Relaxed structures: Cu2V2Se3S3

A uniaxial stress strained Cu2V2Se3S3 along [001]. Positive strain is tensile. Indices refer to the conventional cell of the ordered crystal (Pm). The atoms and the rest of the lattice relaxed, so that the only stress is the imposed one.

Cu2V2Se3S3 (Pm), relaxed in r2SCAN+D3(BJ) (VASP):
{"group": "Pm", "cell": {"a": 6.536, "b": 3.287, "c": 8.878, "beta": 111.37}, "sites": [["Cu", "1a", 0.8257, 0, 0.514], ["Cu", "1b", 0.1688, 0.5, 0.4898], ["S", "1a", 0.2059, 0, 0.6785], ["S", "1a", 0.2557, 0, 0.327], ["S", "1a", 0.7816, 0, 0.0038], ["Se", "1b", 0.2701, 0.5, 0.0059], ["Se", "1b", 0.7157, 0.5, 0.6775], ["Se", "1b", 0.7546, 0.5, 0.3065], ["V", "1a", 0.9986, 0, 0.8445], ["V", "1b", 0.0234, 0.5, 0.1524]]}

Cu2V2Se3S3 (Pm), relaxed in rev-vdW-DF2 (VASP):
{"group": "Pm", "cell": {"a": 6.57, "b": 3.29, "c": 8.855, "beta": 111.07}, "sites": [["Cu", "1a", 0.8349, 0, 0.5177], ["Cu", "1b", 0.1658, 0.5, 0.4875], ["S", "1a", 0.2113, 0, 0.6809], ["S", "1a", 0.2545, 0, 0.3237], ["S", "1a", 0.7757, 0, 0.0036], ["Se", "1b", 0.2729, 0.5, 0.0052], ["Se", "1b", 0.7155, 0.5, 0.6793], ["Se", "1b", 0.7508, 0.5, 0.304], ["V", "1a", 0.9975, 0, 0.8489], ["V", "1b", 0.021, 0.5, 0.1492]]}

Cu2V2Se3S3 (Pm), -1.5% uniaxial strain along [001], relaxed in r2SCAN+D3(BJ) (VASP):
{"group": "Pm", "cell": {"a": 6.549, "b": 3.3, "c": 8.744, "beta": 110.77}, "sites": [["Cu", "1a", 0.8288, 0, 0.5152], ["Cu", "1b", 0.1711, 0.5, 0.4895], ["S", "1a", 0.2085, 0, 0.6774], ["S", "1a", 0.254, 0, 0.3253], ["S", "1a", 0.7789, 0, 0.0047], ["Se", "1b", 0.2691, 0.5, 0.0037], ["Se", "1b", 0.718, 0.5, 0.6781], ["Se", "1b", 0.7531, 0.5, 0.3068], ["V", "1a", 0.9983, 0, 0.8477], ["V", "1b", 0.0202, 0.5, 0.1516]]}

Cu2V2Se3S3 (Pm), -1.5% uniaxial strain along [001], relaxed in rev-vdW-DF2 (VASP):
{"group": "Pm", "cell": {"a": 6.58, "b": 3.306, "c": 8.718, "beta": 110.45}, "sites": [["Cu", "1a", 0.8372, 0, 0.5186], ["Cu", "1b", 0.1679, 0.5, 0.487], ["S", "1a", 0.2133, 0, 0.6797], ["S", "1a", 0.2535, 0, 0.3222], ["S", "1a", 0.7737, 0, 0.0051], ["Se", "1b", 0.2718, 0.5, 0.0028], ["Se", "1b", 0.7174, 0.5, 0.68], ["Se", "1b", 0.7493, 0.5, 0.3046], ["V", "1a", 0.9974, 0, 0.8511], ["V", "1b", 0.0184, 0.5, 0.1489]]}

Cu2V2Se3S3 (Pm), -0.75% uniaxial strain along [001], relaxed in r2SCAN+D3(BJ) (VASP):
{"group": "Pm", "cell": {"a": 6.544, "b": 3.293, "c": 8.81, "beta": 111.1}, "sites": [["Cu", "1a", 0.8276, 0, 0.5146], ["Cu", "1b", 0.1701, 0.5, 0.4898], ["S", "1a", 0.2072, 0, 0.678], ["S", "1a", 0.2549, 0, 0.3262], ["S", "1a", 0.7801, 0, 0.0041], ["Se", "1b", 0.2695, 0.5, 0.0048], ["Se", "1b", 0.7167, 0.5, 0.6776], ["Se", "1b", 0.754, 0.5, 0.3065], ["V", "1a", 0.9982, 0, 0.8463], ["V", "1b", 0.0217, 0.5, 0.152]]}

Cu2V2Se3S3 (Pm), -0.75% uniaxial strain along [001], relaxed in rev-vdW-DF2 (VASP):
{"group": "Pm", "cell": {"a": 6.575, "b": 3.298, "c": 8.785, "beta": 110.78}, "sites": [["Cu", "1a", 0.8362, 0, 0.5182], ["Cu", "1b", 0.1672, 0.5, 0.4873], ["S", "1a", 0.2124, 0, 0.6803], ["S", "1a", 0.2541, 0, 0.323], ["S", "1a", 0.7745, 0, 0.0042], ["Se", "1b", 0.2723, 0.5, 0.0041], ["Se", "1b", 0.7164, 0.5, 0.6795], ["Se", "1b", 0.7501, 0.5, 0.3042], ["V", "1a", 0.9974, 0, 0.8502], ["V", "1b", 0.0195, 0.5, 0.149]]}

Cu2V2Se3S3 (Pm), +0.75% uniaxial strain along [001], relaxed in r2SCAN+D3(BJ) (VASP):
{"group": "Pm", "cell": {"a": 6.528, "b": 3.282, "c": 8.912, "beta": 111.18}, "sites": [["Cu", "1a", 0.3227, 0, 0.4902], ["Cu", "1b", 0.6893, 0.5, 0.513], ["S", "1b", 0.0716, 0.5, 0.3279], ["S", "1b", 0.2203, 0.5, 0.0035], ["S", "1b", 0.4749, 0.5, 0.6794], ["Se", "1a", 0.5511, 0, 0.3065], ["Se", "1a", 0.7364, 0, 0.0072], ["Se", "1a", 0.9628, 0, 0.6773], ["V", "1a", 0.1272, 0, 0.1525], ["V", "1b", 0.8436, 0.5, 0.8425]]}

Cu2V2Se3S3 (Pm), +0.75% uniaxial strain along [001], relaxed in rev-vdW-DF2 (VASP):
{"group": "Pm", "cell": {"a": 6.567, "b": 3.283, "c": 8.918, "beta": 111.38}, "sites": [["Cu", "1a", 0.8336, 0, 0.5172], ["Cu", "1b", 0.1649, 0.5, 0.4878], ["S", "1a", 0.2103, 0, 0.6817], ["S", "1a", 0.2551, 0, 0.3246], ["S", "1a", 0.7768, 0, 0.0029], ["Se", "1b", 0.2735, 0.5, 0.0064], ["Se", "1b", 0.7145, 0.5, 0.6788], ["Se", "1b", 0.7514, 0.5, 0.3037], ["V", "1a", 0.9975, 0, 0.8477], ["V", "1b", 0.0223, 0.5, 0.1493]]}

Cu2V2Se3S3 (Pm), +1.5% uniaxial strain along [001], relaxed in r2SCAN+D3(BJ) (VASP) (doubtful):
{"group": "Pm", "cell": {"a": 6.523, "b": 3.276, "c": 8.916, "beta": 110.56}, "sites": [["Cu", "1a", 0.3249, 0, 0.4906], ["Cu", "1b", 0.6901, 0.5, 0.512], ["S", "1b", 0.0721, 0.5, 0.329], ["S", "1b", 0.2184, 0.5, 0.003], ["S", "1b", 0.4771, 0.5, 0.6805], ["Se", "1a", 0.5504, 0, 0.3063], ["Se", "1a", 0.7369, 0, 0.0086], ["Se", "1a", 0.9635, 0, 0.6769], ["V", "1a", 0.1253, 0, 0.1526], ["V", "1b", 0.8414, 0.5, 0.8406]]}

Cu2V2Se3S3 (Pm), +1.5% uniaxial strain along [001], relaxed in rev-vdW-DF2 (VASP):
{"group": "Pm", "cell": {"a": 6.562, "b": 3.276, "c": 8.955, "beta": 111.21}, "sites": [["Cu", "1a", 0.3245, 0, 0.4882], ["Cu", "1b", 0.6846, 0.5, 0.5165], ["S", "1b", 0.07, 0.5, 0.3255], ["S", "1b", 0.2242, 0.5, 0.0023], ["S", "1b", 0.4733, 0.5, 0.6824], ["Se", "1a", 0.5515, 0, 0.3035], ["Se", "1a", 0.7334, 0, 0.0076], ["Se", "1a", 0.965, 0, 0.6785], ["V", "1a", 0.1253, 0, 0.1492], ["V", "1b", 0.8484, 0.5, 0.8462]]}

Cu2V2Se3S3 (Pm), +1.5% uniaxial strain along [001], other dimensions held, relaxed in r2SCAN+D3(BJ) (VASP):
{"group": "Pm", "cell": {"a": 6.547, "b": 3.286, "c": 8.977, "beta": 111.07}, "sites": [["Cu", "1a", 0.3265, 0, 0.4891], ["Cu", "1b", 0.6904, 0.5, 0.5129], ["S", "1b", 0.073, 0.5, 0.3277], ["S", "1b", 0.2175, 0.5, 0.0048], ["S", "1b", 0.4765, 0.5, 0.6787], ["Se", "1a", 0.5522, 0, 0.3078], ["Se", "1a", 0.7365, 0, 0.0071], ["Se", "1a", 0.9629, 0, 0.6791], ["V", "1a", 0.1247, 0, 0.1525], ["V", "1b", 0.8398, 0.5, 0.8403]]}

Cu2V2Se3S3 (Pm), +1.5% uniaxial strain along [001], other dimensions held, relaxed in rev-vdW-DF2 (VASP):
{"group": "Pm", "cell": {"a": 6.58, "b": 3.289, "c": 8.985, "beta": 111.21}, "sites": [["Cu", "1a", 0.8319, 0, 0.5172], ["Cu", "1b", 0.1615, 0.5, 0.4868], ["S", "1a", 0.2078, 0, 0.6803], ["S", "1a", 0.2537, 0, 0.3242], ["S", "1a", 0.7807, 0, 0.004], ["Se", "1b", 0.2731, 0.5, 0.0062], ["Se", "1b", 0.716, 0.5, 0.6807], ["Se", "1b", 0.7521, 0.5, 0.305], ["V", "1a", 0.9989, 0, 0.846], ["V", "1b", 0.0242, 0.5, 0.1497]]}
